Relaxed structures: Cu3Ag

The amount of Au in strained Cu3Ag was varied, by putting it in place of one Cu atom (site 1 of 2) in cells of 32, 16 and 8 atoms. In each cell the atoms and the lattice normal to the strained plane relaxed.

Cu3Ag (P4/mmm), under -2% of biaxial strain in the (001) plane, relaxed in PBEsol (VASP):
{"group": "P4/mmm", "cell": {"a": 3.632, "c": 3.804}, "sites": [["Ag", "1a", 0, 0, 0], ["Cu", "1c", 0.5, 0.5, 0], ["Cu", "2e", 0, 0.5, 0.5]]}

Cu3Ag (P4/mmm), under -2% of biaxial strain in the (001) plane, relaxed in r2SCAN+D3(BJ) (VASP):
{"group": "P4/mmm", "cell": {"a": 3.632, "c": 3.791}, "sites": [["Ag", "1a", 0, 0, 0], ["Cu", "1c", 0.5, 0.5, 0], ["Cu", "2e", 0, 0.5, 0.5]]}

Au substituting for Cu (site 1 of 2) in Cu3Ag (P4/mmm), under -2% of biaxial strain in the (001) plane, 4.17% Au, relaxed in PBEsol (VASP):
{"group": "Fmmm", "cell": {"a": 7.7, "b": 14.528, "c": 14.528}, "sites": [["Ag", "16j", 0.25, 0.25, 0.1242], ["Ag", "16n", 0.2429, 0, 0.1284], ["Au", "4b", 0, 0, 0.5], ["Cu", "4a", 0, 0, 0], ["Cu", "8c", 0, 0.25, 0.25], ["Cu", "8h", 0, 0.2485, 0.5], ["Cu", "8i", 0, 0, 0.2514], ["Cu", "16k", 0.25, 0.1268, 0.25], ["Cu", "16m", 0, 0.1264, 0.1257], ["Cu", "16m", 0, 0.1266, 0.3713], ["Cu", "16o", 0.2423, 0.1251, 0]]}

Au substituting for Cu (site 1 of 2) in Cu3Ag (P4/mmm), under -2% of biaxial strain in the (001) plane, 8.33% Au, relaxed in PBEsol (VASP):
{"group": "Immm", "cell": {"a": 7.264, "b": 7.264, "c": 7.804}, "sites": [["Ag", "8m", 0.2417, 0.5, 0.2557], ["Au", "2c", 0, 0, 0.5], ["Cu", "2a", 0, 0, 0], ["Cu", "2b", 0, 0.5, 0.5], ["Cu", "2d", 0, 0.5, 0], ["Cu", "8l", 0, 0.2462, 0.2436], ["Cu", "8n", 0.2428, 0.2483, 0]]}

Au substituting for Cu (site 1 of 2) in Cu3Ag (P4/mmm), under -2% of biaxial strain in the (001) plane, 16.7% Au, relaxed in PBEsol (VASP):
8
Lattice="3.632 3.632 0 -3.632 3.632 0 0 -3.632 4.0191" pbc="T T T"
Ag 0 0 0
Cu -1.816 1.816 0
Cu 1.816 1.816 0
Ag 0 3.632 0
Cu 0 -1.816 2.01
Au -1.816 0 2.01
Cu 1.816 0 2.01
Cu 0 1.816 2.01

Au substituting for Cu (site 1 of 2) in Cu3Ag (P4/mmm), under -2% of biaxial strain in the (001) plane, 16.7% Au, relaxed in r2SCAN+D3(BJ) (VASP):
8
Lattice="3.632 3.632 0 -3.632 3.632 0 0 -3.632 4.0253" pbc="T T T"
Ag 0 0 0
Cu -1.816 1.816 0
Cu 1.816 1.816 0
Ag 0 3.632 0
Cu 0 -1.816 2.013
Au -1.816 0 2.013
Cu 1.816 0 2.013
Cu 0 1.816 2.013
